Relaxed structures: NbAu2

In NbAu2, one Au atom in 18 was replaced by Li, Zn or In. All runs used one cell of 27 atoms, in which the atoms and the lattice relaxed.

Li substituting for Au in NbAu2 (P6/mmm), 1 in 18, relaxed in r2SCAN:
{"group": "P-62m", "cell": {"a": 8.042, "c": 8.205}, "sites": [["Au", "2d", "1/3", "2/3", 0.5], ["Au", "2e", 0, 0, 0.1799], ["Au", "3g", 0, 0.3135, 0.5], ["Au", "4h", "1/3", "2/3", 0.1666], ["Au", "6i", 0, 0.3315, 0.1672], ["Li", "1b", 0, 0, 0.5], ["Nb", "3f", 0, 0.6653, 0], ["Nb", "6i", 0, 0.6618, 0.3332]]}

Li substituting for Au in NbAu2 (P6/mmm), 1 in 18, relaxed in PBEsol:
{"group": "P-62m", "cell": {"a": 7.974, "c": 8.159}, "sites": [["Au", "2d", "1/3", "2/3", 0.5], ["Au", "2e", 0, 0, 0.1791], ["Au", "3g", 0, 0.3142, 0.5], ["Au", "4h", "1/3", "2/3", 0.1665], ["Au", "6i", 0, 0.3316, 0.1672], ["Li", "1b", 0, 0, 0.5], ["Nb", "3f", 0, 0.6658, 0], ["Nb", "6i", 0, 0.6617, 0.3332]]}

Li substituting for Au in NbAu2 (P6/mmm), 1 in 18, relaxed in HSE06:
{"group": "P-62m", "cell": {"a": 8.038, "c": 8.156}, "sites": [["Au", "2d", "1/3", "2/3", 0.5], ["Au", "2e", 0, 0, 0.1803], ["Au", "3g", 0, 0.3141, 0.5], ["Au", "4h", "1/3", "2/3", 0.1665], ["Au", "6i", 0, 0.3315, 0.1672], ["Li", "1b", 0, 0, 0.5], ["Nb", "3f", 0, 0.6653, 0], ["Nb", "6i", 0, 0.662, 0.3333]]}

Zn substituting for Au in NbAu2 (P6/mmm), 1 in 18, relaxed in r2SCAN:
{"group": "P-62m", "cell": {"a": 8.05, "c": 8.227}, "sites": [["Au", "2d", "1/3", "2/3", 0.5], ["Au", "2e", 0, 0, 0.1752], ["Au", "3g", 0, 0.3199, 0.5], ["Au", "4h", "1/3", "2/3", 0.1666], ["Au", "6i", 0, 0.3325, 0.1668], ["Nb", "3f", 0, 0.6659, 0], ["Nb", "6i", 0, 0.6629, 0.3319], ["Zn", "1b", 0, 0, 0.5]]}

Zn substituting for Au in NbAu2 (P6/mmm), 1 in 18, relaxed in PBEsol:
{"group": "P-62m", "cell": {"a": 7.982, "c": 8.178}, "sites": [["Au", "2d", "1/3", "2/3", 0.5], ["Au", "2e", 0, 0, 0.1746], ["Au", "3g", 0, 0.3206, 0.5], ["Au", "4h", "1/3", "2/3", 0.1666], ["Au", "6i", 0, 0.3325, 0.1668], ["Nb", "3f", 0, 0.6662, 0], ["Nb", "6i", 0, 0.663, 0.3321], ["Zn", "1b", 0, 0, 0.5]]}

Zn substituting for Au in NbAu2 (P6/mmm), 1 in 18, relaxed in HSE06:
{"group": "P-62m", "cell": {"a": 8.047, "c": 8.186}, "sites": [["Au", "2d", "1/3", "2/3", 0.5], ["Au", "2e", 0, 0, 0.1746], ["Au", "3g", 0, 0.3207, 0.5], ["Au", "4h", "1/3", "2/3", 0.1666], ["Au", "6i", 0, 0.3324, 0.1669], ["Nb", "3f", 0, 0.6656, 0], ["Nb", "6i", 0, 0.6626, 0.3317], ["Zn", "1b", 0, 0, 0.5]]}

In substituting for Au in NbAu2 (P6/mmm), 1 in 18, relaxed in r2SCAN:
{"group": "P-62m", "cell": {"a": 8.089, "c": 8.276}, "sites": [["Au", "2d", "1/3", "2/3", 0.5], ["Au", "2e", 0, 0, 0.1678], ["Au", "3g", 0, 0.3313, 0.5], ["Au", "4h", "1/3", "2/3", 0.1665], ["Au", "6i", 0, 0.3323, 0.1667], ["In", "1b", 0, 0, 0.5], ["Nb", "3f", 0, 0.6649, 0], ["Nb", "6i", 0, 0.6592, 0.3291]]}

In substituting for Au in NbAu2 (P6/mmm), 1 in 18, relaxed in PBEsol:
{"group": "P-62m", "cell": {"a": 8.022, "c": 8.222}, "sites": [["Au", "2d", "1/3", "2/3", 0.5], ["Au", "2e", 0, 0, 0.1674], ["Au", "3g", 0, 0.3317, 0.5], ["Au", "4h", "1/3", "2/3", 0.1664], ["Au", "6i", 0, 0.3323, 0.1667], ["In", "1b", 0, 0, 0.5], ["Nb", "3f", 0, 0.6652, 0], ["Nb", "6i", 0, 0.6595, 0.3293]]}

In substituting for Au in NbAu2 (P6/mmm), 1 in 18, relaxed in HSE06:
{"group": "P-62m", "cell": {"a": 8.083, "c": 8.232}, "sites": [["Au", "2d", "1/3", "2/3", 0.5], ["Au", "2e", 0, 0, 0.1677], ["Au", "3g", 0, 0.3312, 0.5], ["Au", "4h", "1/3", "2/3", 0.1664], ["Au", "6i", 0, 0.3323, 0.1668], ["In", "1b", 0, 0, 0.5], ["Nb", "3f", 0, 0.6646, 0], ["Nb", "6i", 0, 0.6591, 0.3291]]}
